Relaxed structures: Fe3C2

In Fe3C2, every Fe atom was replaced by V, Mo or W. Each began in the structure of Fe3C2, and the atoms and the lattice relaxed within its symmetry.

Fe3C2 (Cmcm), spin-polarized, relaxed in r2SCAN (doubtful):
{"group": "Cmcm", "cell": {"a": 2.819, "b": 9.154, "c": 6.741}, "sites": [["C", "4a", 0, 0, 0], ["C", "4c", 0, 0.2633, 0.25], ["Fe", "4c", 0, 0.0999, 0.75], ["Fe", "8f", 0, 0.3588, 0.5752]]}

Fe3C2 (Cmcm), spin-polarized, relaxed in HISS (doubtful):
{"group": "Cmcm", "cell": {"a": 2.739, "b": 9.132, "c": 7.682}, "sites": [["C", "4a", 0, 0, 0], ["C", "4c", 0, 0.234, 0.25], ["Fe", "4c", 0, 0.1107, 0.75], ["Fe", "8f", 0, 0.3705, 0.5869]]}

V3C2 (Cmcm), relaxed in PBEsol:
{"group": "Cmcm", "cell": {"a": 2.901, "b": 9.298, "c": 7.055}, "sites": [["C", "4a", 0, 0, 0], ["C", "4c", 0, 0.2603, 0.25], ["V", "4c", 0, 0.0894, 0.75], ["V", "8f", 0, 0.3601, 0.5705]]}

V3C2 (Cmcm), relaxed in HISS:
{"group": "Cmcm", "cell": {"a": 2.892, "b": 9.301, "c": 6.948}, "sites": [["C", "4a", 0, 0, 0], ["C", "4c", 0, 0.265, 0.25], ["V", "4c", 0, 0.0888, 0.75], ["V", "8f", 0, 0.3606, 0.5745]]}

Mo3C2 (Cmcm), relaxed in PBEsol:
{"group": "Cmcm", "cell": {"a": 2.965, "b": 9.914, "c": 7.563}, "sites": [["C", "4a", 0, 0, 0], ["C", "4c", 0, 0.2458, 0.25], ["Mo", "4c", 0, 0.1007, 0.75], ["Mo", "8f", 0, 0.3574, 0.572]]}

Mo3C2 (Cmcm), relaxed in r2SCAN:
{"group": "Cmcm", "cell": {"a": 2.984, "b": 10.001, "c": 7.588}, "sites": [["C", "4a", 0, 0, 0], ["C", "4c", 0, 0.2467, 0.25], ["Mo", "4c", 0, 0.1014, 0.75], ["Mo", "8f", 0, 0.3571, 0.5719]]}

Mo3C2 (Cmcm), relaxed in HISS:
{"group": "Cmcm", "cell": {"a": 2.955, "b": 9.947, "c": 7.45}, "sites": [["C", "4a", 0, 0, 0], ["C", "4c", 0, 0.2468, 0.25], ["Mo", "4c", 0, 0.1004, 0.75], ["Mo", "8f", 0, 0.3562, 0.5716]]}

W3C2 (Cmcm), relaxed in r2SCAN:
{"group": "Cmcm", "cell": {"a": 2.961, "b": 10.084, "c": 7.652}, "sites": [["C", "4a", 0, 0, 0], ["C", "4c", 0, 0.239, 0.25], ["W", "4c", 0, 0.1027, 0.75], ["W", "8f", 0, 0.3561, 0.5729]]}

W3C2 (Cmcm), relaxed in HISS:
{"group": "Cmcm", "cell": {"a": 2.939, "b": 10.047, "c": 7.561}, "sites": [["C", "4a", 0, 0, 0], ["C", "4c", 0, 0.2372, 0.25], ["W", "4c", 0, 0.102, 0.75], ["W", "8f", 0, 0.3559, 0.5728]]}

Mo3C2 (Cmcm), held on the lattice of Fe3C2, relaxed in PBEsol:
{"group": "Cmcm", "cell": {"a": 2.771, "b": 8.943, "c": 6.68}, "sites": [["C", "4a", 0, 0, 0], ["C", "4c", 0, 0.2474, 0.25], ["Mo", "4c", 0, 0.0939, 0.75], ["Mo", "8f", 0, 0.3558, 0.5695]]}

Mo3C2 (Cmcm), held on the lattice of Fe3C2, relaxed in r2SCAN:
{"group": "Cmcm", "cell": {"a": 2.838, "b": 9.138, "c": 6.683}, "sites": [["C", "4a", 0, 0, 0], ["C", "4c", 0, 0.2477, 0.25], ["Mo", "4c", 0, 0.0963, 0.75], ["Mo", "8f", 0, 0.3564, 0.569]]}

Mo3C2 (Cmcm), held on the lattice of Fe3C2, relaxed in HISS (doubtful: it relaxed to a cell whose proportions differ from the given one's by over 8%):
{"group": "Cmcm", "cell": {"a": 2.748, "b": 9.118, "c": 7.331}, "sites": [["C", "4a", 0, 0, 0], ["C", "4c", 0, 0.2445, 0.25], ["Mo", "4c", 0, 0.0909, 0.75], ["Mo", "8f", 0, 0.3542, 0.5733]]}
